Relaxed structures: HfN

Films of HfN with (10-10) faces were cut to different thicknesses. Each has the bulk's composition, and bare surfaces. The in-plane lattice was held at the bulk's, and all atoms relaxed.

The (10-10) surface of HfN (P63/mmc), 13.6 Å film, relaxed in PBE (Quantum ESPRESSO):
20
Lattice="3.1552 0 0 0 5.4478 0 0 0 25.7291" pbc="T T F"
Hf 0 1.362 6.705
N 1.578 0 7.363
N 1.578 2.724 7.363
Hf 0 4.086 8.205
Hf 1.578 1.362 9.249
N 0 2.737 10.127
N 0 5.435 10.127
Hf 1.578 4.086 11.028
Hf 0 1.362 11.959
N 1.578 0 12.865
N 1.578 2.724 12.865
Hf 0 4.086 13.77
Hf 1.578 1.362 14.701
N 0 0.013 15.602
N 0 2.711 15.602
Hf 1.578 4.086 16.48
Hf 0 1.362 17.524
N 1.578 0 18.366
N 1.578 2.724 18.366
Hf 0 4.086 19.024
